Relaxed structures: HgZn3S2Se2

A uniaxial stress strained HgZn3S2Se2 along [100]. Positive strain is tensile. Indices refer to the conventional cell of the ordered crystal (Cm). The atoms and the rest of the lattice relaxed, so that the only stress is the imposed one.

HgZn3S2Se2 (Cm), relaxed in r2SCAN (VASP):
{"group": "Cm", "cell": {"a": 27.043, "b": 3.972, "c": 6.968, "beta": 104.75}, "sites": [["Hg", "2a", 0.13, 0.5, 0.9476], ["Hg", "2a", 0.4965, 0.5, 0.0228], ["S", "2a", 0.0359, 0, 0.3933], ["S", "2a", 0.161, 0.5, 0.6357], ["S", "2a", 0.2758, 0, 0.9426], ["S", "2a", 0.2833, 0.5, 0.4499], ["Se", "2a", 0.0299, 0.5, 0.8442], ["Se", "2a", 0.1637, 0, 0.1897], ["Se", "2a", 0.3962, 0.5, 0.8972], ["Se", "2a", 0.4056, 0, 0.3948], ["Zn", "2a", 0.0005, 0.5, 0.4873], ["Zn", "2a", 0.1265, 0, 0.4724], ["Zn", "2a", 0.2511, 0.5, 0.7445], ["Zn", "2a", 0.2561, 0, 0.2612], ["Zn", "2a", 0.3651, 0, 0.0333], ["Zn", "2a", 0.373, 0.5, 0.5334]]}

HgZn3S2Se2 (Cm), relaxed in PBEsol (Quantum ESPRESSO):
{"group": "Cm", "cell": {"a": 26.853, "b": 3.946, "c": 6.912, "beta": 104.79}, "sites": [["Hg", "2a", 0.1303, 0.5, 0.9467], ["Hg", "2a", 0.4967, 0.5, 0.023], ["S", "2a", 0.0357, 0, 0.3935], ["S", "2a", 0.161, 0.5, 0.6351], ["S", "2a", 0.2755, 0, 0.942], ["S", "2a", 0.2833, 0.5, 0.4498], ["Se", "2a", 0.0301, 0.5, 0.8452], ["Se", "2a", 0.1635, 0, 0.1892], ["Se", "2a", 0.3965, 0.5, 0.8984], ["Se", "2a", 0.4055, 0, 0.3953], ["Zn", "2a", 0.0003, 0.5, 0.4868], ["Zn", "2a", 0.1262, 0, 0.4726], ["Zn", "2a", 0.2513, 0.5, 0.7442], ["Zn", "2a", 0.2562, 0, 0.2609], ["Zn", "2a", 0.365, 0, 0.0335], ["Zn", "2a", 0.373, 0.5, 0.534]]}

HgZn3S2Se2 (Cm), -1.5% uniaxial strain along [100], relaxed in r2SCAN (VASP):
{"group": "Cm", "cell": {"a": 26.635, "b": 3.987, "c": 6.986, "beta": 104.18}, "sites": [["Hg", "2a", 0.1304, 0.5, 0.9502], ["Hg", "2a", 0.4977, 0.5, 0.028], ["S", "2a", 0.0355, 0, 0.3951], ["S", "2a", 0.1608, 0.5, 0.6364], ["S", "2a", 0.2751, 0, 0.9412], ["S", "2a", 0.2831, 0.5, 0.4483], ["Se", "2a", 0.0292, 0.5, 0.8439], ["Se", "2a", 0.1629, 0, 0.1899], ["Se", "2a", 0.3962, 0.5, 0.8939], ["Se", "2a", 0.4051, 0, 0.3903], ["Zn", "2a", 0.0004, 0.5, 0.4889], ["Zn", "2a", 0.1268, 0, 0.4759], ["Zn", "2a", 0.2517, 0.5, 0.7451], ["Zn", "2a", 0.2563, 0, 0.2614], ["Zn", "2a", 0.3652, 0, 0.0296], ["Zn", "2a", 0.3735, 0.5, 0.5318]]}

HgZn3S2Se2 (Cm), -1.5% uniaxial strain along [100], relaxed in PBEsol (Quantum ESPRESSO):
{"group": "Cm", "cell": {"a": 26.45, "b": 3.961, "c": 6.93, "beta": 104.22}, "sites": [["Hg", "2a", 0.1309, 0.5, 0.9488], ["Hg", "2a", 0.4979, 0.5, 0.0272], ["S", "2a", 0.0353, 0, 0.3945], ["S", "2a", 0.1608, 0.5, 0.6349], ["S", "2a", 0.2749, 0, 0.9406], ["S", "2a", 0.2829, 0.5, 0.4483], ["Se", "2a", 0.0296, 0.5, 0.8443], ["Se", "2a", 0.1629, 0, 0.1888], ["Se", "2a", 0.3965, 0.5, 0.8961], ["Se", "2a", 0.4049, 0, 0.3921], ["Zn", "2a", 0.0001, 0.5, 0.488], ["Zn", "2a", 0.1265, 0, 0.4751], ["Zn", "2a", 0.2517, 0.5, 0.745], ["Zn", "2a", 0.2565, 0, 0.2613], ["Zn", "2a", 0.3652, 0, 0.0315], ["Zn", "2a", 0.3734, 0.5, 0.5337]]}

HgZn3S2Se2 (Cm), -0.75% uniaxial strain along [100], relaxed in r2SCAN (VASP):
{"group": "Cm", "cell": {"a": 26.838, "b": 3.98, "c": 6.976, "beta": 104.44}, "sites": [["Hg", "2a", 0.1302, 0.5, 0.9498], ["Hg", "2a", 0.4971, 0.5, 0.0255], ["S", "2a", 0.0357, 0, 0.3942], ["S", "2a", 0.1609, 0.5, 0.6368], ["S", "2a", 0.2755, 0, 0.9422], ["S", "2a", 0.2832, 0.5, 0.4494], ["Se", "2a", 0.0295, 0.5, 0.8439], ["Se", "2a", 0.1633, 0, 0.1906], ["Se", "2a", 0.3962, 0.5, 0.8945], ["Se", "2a", 0.4053, 0, 0.3915], ["Zn", "2a", 0.0004, 0.5, 0.4878], ["Zn", "2a", 0.1267, 0, 0.4753], ["Zn", "2a", 0.2513, 0.5, 0.7453], ["Zn", "2a", 0.2562, 0, 0.2616], ["Zn", "2a", 0.3652, 0, 0.0302], ["Zn", "2a", 0.3732, 0.5, 0.5315]]}

HgZn3S2Se2 (Cm), -0.75% uniaxial strain along [100], relaxed in PBEsol (Quantum ESPRESSO):
{"group": "Cm", "cell": {"a": 26.651, "b": 3.953, "c": 6.921, "beta": 104.5}, "sites": [["Hg", "2a", 0.1306, 0.5, 0.9477], ["Hg", "2a", 0.4973, 0.5, 0.0251], ["S", "2a", 0.0355, 0, 0.3939], ["S", "2a", 0.1609, 0.5, 0.6349], ["S", "2a", 0.2752, 0, 0.9413], ["S", "2a", 0.2831, 0.5, 0.4491], ["Se", "2a", 0.0299, 0.5, 0.8446], ["Se", "2a", 0.1632, 0, 0.1889], ["Se", "2a", 0.3965, 0.5, 0.8973], ["Se", "2a", 0.4052, 0, 0.3937], ["Zn", "2a", 0.0002, 0.5, 0.4873], ["Zn", "2a", 0.1263, 0, 0.4738], ["Zn", "2a", 0.2515, 0.5, 0.7447], ["Zn", "2a", 0.2564, 0, 0.2612], ["Zn", "2a", 0.3651, 0, 0.0326], ["Zn", "2a", 0.3732, 0.5, 0.5339]]}

HgZn3S2Se2 (Cm), +0.75% uniaxial strain along [100], relaxed in r2SCAN (VASP):
{"group": "Cm", "cell": {"a": 27.188, "b": 3.965, "c": 6.959, "beta": 104.59}, "sites": [["Hg", "2a", 0.13, 0.5, 0.3149], ["Hg", "2a", 0.4959, 0.5, 0.9715], ["S", "2a", 0.0359, 0, 0.6793], ["S", "2a", 0.1611, 0.5, 0.6879], ["S", "2a", 0.2759, 0, 0.608], ["S", "2a", 0.2836, 0.5, 0.1157], ["Se", "2a", 0.0303, 0.5, 0.2154], ["Se", "2a", 0.164, 0, 0.1389], ["Se", "2a", 0.3962, 0.5, 0.8934], ["Se", "2a", 0.4059, 0, 0.4149], ["Zn", "2a", 0.0006, 0.5, 0.5138], ["Zn", "2a", 0.126, 0, 0.7829], ["Zn", "2a", 0.2508, 0.5, 0.7568], ["Zn", "2a", 0.256, 0, 0.25], ["Zn", "2a", 0.3648, 0, 0.695], ["Zn", "2a", 0.3729, 0.5, 0.2117]]}

HgZn3S2Se2 (Cm), +0.75% uniaxial strain along [100], relaxed in PBEsol (Quantum ESPRESSO):
{"group": "Cm", "cell": {"a": 26.985, "b": 3.939, "c": 6.902, "beta": 104.52}, "sites": [["Hg", "2a", 0.13, 0.5, 0.3143], ["Hg", "2a", 0.4962, 0.5, 0.9713], ["S", "2a", 0.0358, 0, 0.6786], ["S", "2a", 0.1611, 0.5, 0.687], ["S", "2a", 0.2758, 0, 0.6091], ["S", "2a", 0.2834, 0.5, 0.1164], ["Se", "2a", 0.0304, 0.5, 0.215], ["Se", "2a", 0.1638, 0, 0.1382], ["Se", "2a", 0.3965, 0.5, 0.8935], ["Se", "2a", 0.4057, 0, 0.4147], ["Zn", "2a", 0.0004, 0.5, 0.5144], ["Zn", "2a", 0.1261, 0, 0.7806], ["Zn", "2a", 0.2511, 0.5, 0.7585], ["Zn", "2a", 0.256, 0, 0.2515], ["Zn", "2a", 0.3648, 0, 0.6953], ["Zn", "2a", 0.3728, 0.5, 0.2115]]}

HgZn3S2Se2 (Cm), +1.5% uniaxial strain along [100], relaxed in r2SCAN (VASP):
{"group": "Cm", "cell": {"a": 27.294, "b": 3.958, "c": 6.95, "beta": 104.1}, "sites": [["Hg", "2a", 0.1298, 0.5, 0.3155], ["Hg", "2a", 0.4953, 0.5, 0.9723], ["S", "2a", 0.0361, 0, 0.6801], ["S", "2a", 0.1612, 0.5, 0.688], ["S", "2a", 0.2761, 0, 0.6079], ["S", "2a", 0.2838, 0.5, 0.1154], ["Se", "2a", 0.0306, 0.5, 0.2152], ["Se", "2a", 0.1642, 0, 0.1393], ["Se", "2a", 0.3961, 0.5, 0.8925], ["Se", "2a", 0.4061, 0, 0.4142], ["Zn", "2a", 0.0007, 0.5, 0.5142], ["Zn", "2a", 0.1259, 0, 0.7837], ["Zn", "2a", 0.2507, 0.5, 0.7569], ["Zn", "2a", 0.2558, 0, 0.2496], ["Zn", "2a", 0.3646, 0, 0.694], ["Zn", "2a", 0.3728, 0.5, 0.2115]]}

HgZn3S2Se2 (Cm), +1.5% uniaxial strain along [100], relaxed in PBEsol (Quantum ESPRESSO):
{"group": "Cm", "cell": {"a": 27.089, "b": 3.932, "c": 6.893, "beta": 104.02}, "sites": [["Hg", "2a", 0.1297, 0.5, 0.3144], ["Hg", "2a", 0.4956, 0.5, 0.972], ["S", "2a", 0.0361, 0, 0.6794], ["S", "2a", 0.1612, 0.5, 0.6868], ["S", "2a", 0.276, 0, 0.6092], ["S", "2a", 0.2836, 0.5, 0.1163], ["Se", "2a", 0.0306, 0.5, 0.2147], ["Se", "2a", 0.1641, 0, 0.1384], ["Se", "2a", 0.3964, 0.5, 0.8926], ["Se", "2a", 0.406, 0, 0.4138], ["Zn", "2a", 0.0005, 0.5, 0.515], ["Zn", "2a", 0.126, 0, 0.7815], ["Zn", "2a", 0.2509, 0.5, 0.7587], ["Zn", "2a", 0.2559, 0, 0.2518], ["Zn", "2a", 0.3647, 0, 0.6943], ["Zn", "2a", 0.3726, 0.5, 0.2113]]}

HgZn3S2Se2 (Cm), +1.5% uniaxial strain along [100], other dimensions held, relaxed in r2SCAN (VASP):
{"group": "Cm", "cell": {"a": 27.392, "b": 3.972, "c": 6.975, "beta": 104.52}, "sites": [["Hg", "2a", 0.1297, 0.5, 0.3136], ["Hg", "2a", 0.4955, 0.5, 0.9724], ["S", "2a", 0.036, 0, 0.6808], ["S", "2a", 0.1611, 0.5, 0.687], ["S", "2a", 0.2762, 0, 0.6082], ["S", "2a", 0.2837, 0.5, 0.1157], ["Se", "2a", 0.0305, 0.5, 0.2159], ["Se", "2a", 0.1641, 0, 0.139], ["Se", "2a", 0.3962, 0.5, 0.8934], ["Se", "2a", 0.406, 0, 0.4148], ["Zn", "2a", 0.0007, 0.5, 0.5143], ["Zn", "2a", 0.1261, 0, 0.7828], ["Zn", "2a", 0.2507, 0.5, 0.7564], ["Zn", "2a", 0.2558, 0, 0.2496], ["Zn", "2a", 0.3648, 0, 0.6945], ["Zn", "2a", 0.3728, 0.5, 0.2117]]}

HgZn3S2Se2 (Cm), +1.5% uniaxial strain along [100], other dimensions held, relaxed in PBEsol (Quantum ESPRESSO):
{"group": "Cm", "cell": {"a": 27.187, "b": 3.946, "c": 6.919, "beta": 104.45}, "sites": [["Hg", "2a", 0.1297, 0.5, 0.3132], ["Hg", "2a", 0.4958, 0.5, 0.9722], ["S", "2a", 0.0359, 0, 0.6801], ["S", "2a", 0.1612, 0.5, 0.6863], ["S", "2a", 0.2761, 0, 0.6092], ["S", "2a", 0.2835, 0.5, 0.1161], ["Se", "2a", 0.0305, 0.5, 0.2155], ["Se", "2a", 0.164, 0, 0.1385], ["Se", "2a", 0.3965, 0.5, 0.8935], ["Se", "2a", 0.4059, 0, 0.4144], ["Zn", "2a", 0.0005, 0.5, 0.5148], ["Zn", "2a", 0.1261, 0, 0.7809], ["Zn", "2a", 0.2509, 0.5, 0.7578], ["Zn", "2a", 0.2559, 0, 0.2512], ["Zn", "2a", 0.3649, 0, 0.6949], ["Zn", "2a", 0.3725, 0.5, 0.2112]]}
